Magnetic moments of TbCo2Si (Pnma)

The starting structure is that of TmPd2Si (Pnma), with Tm replaced by Tb, and Pd replaced by Co.

Method
VASP relaxed the atoms and the lattice in PBE, with PBE PAW potentials (Si, Co, Tb_3), a 520 eV cutoff, Gaussian smearing of 0.1 eV and 4×4×5 k-points along the computed cell's own vectors. The spins are collinear and spin–orbit coupling is left out, so no moment has an orbital part. An atom's moment is the part within a sphere round it, so the atoms' moments needn't add up to the cell's.

Computing times, on virtual CPUs of a shared Intel Xeon server
Method | k-points | Work | Runs | Total CPU time
PBE (VASP) | 4×4×5 | 1 cell of 16 atoms, relaxed | 6 | 2.6 h
A total includes any relaxation, mostly from another method's geometry, and further runs for band edges, spin states, other properties or references, whose cells and meshes can differ.

A machine-learned potential finds that the relaxed structure, once disturbed, distorts and gains about 17 meV per atom or more. The 4f electrons of Tb are frozen in the core, as in Tb³⁺, so no computed moment includes theirs. By Hund's rules the free ion has 9 μB, from spin and orbit together, and a crystal's field can lower that. The PBE formation energy is against the pure elements, each relaxed by the same method, and has no fitted corrections. In a test on known compounds, such values lay typically 0.05 eV per atom from measured enthalpies, and over 0.18 in one case of ten. It doesn't show whether the crystal is stable against other compounds.

Structure
The crystal is orthorhombic (Pnma). Its 16-atom cell in extended XYZ format, in Å:
16
Lattice="6.9174 0 0 0 6.4067 0 0 0 5.4073" pbc="T T T"
Si 4.287 4.805 3.49
Si 0.829 4.805 4.621
Si 2.63 1.602 1.917
Si 6.089 1.602 0.786
Co 5.753 3.554 4.884
Co 2.294 6.056 3.227
Co 1.164 0.351 0.524
Co 4.623 2.853 2.18
Co 1.164 2.853 0.524
Co 4.623 0.351 2.18
Co 5.753 6.056 4.884
Co 2.294 3.554 3.227
Tb 6.724 4.805 1.925
Tb 3.265 4.805 0.778
Tb 0.194 1.602 3.482
Tb 3.652 1.602 4.629

Spin moments in μB, without the 4f electrons of Tb, in the same order of atoms:
PBE: 0.00 0.00 0.00 0.00 0.00 0.00 0.00 0.00 0.00 0.00 0.00 0.00 0.00 0.00 0.00 0.00

Results
Net spin moment of the 16-atom cell, without the 4f electrons of Tb: PBE gives 0.00 μB
Formation energy: PBE gives −0.501 eV/atom
Volume: PBE gives 14.98 Å³ per atom

In PBE the state given has no atom with a moment of 0.1 μB or more, and no gap or one of under 0.1 eV. Its spins started with sizes of 2.5 μB on Co. The crystal was first relaxed from a start with parallel spins, and two other patterns of signs were then tried at that geometry. Both ended with much the same moments as the first. An order that wasn't tried may lie lower. The relaxation kept the symmetry of the atoms and their starting spins. Any distortions of under 0.02 Å were then averaged out.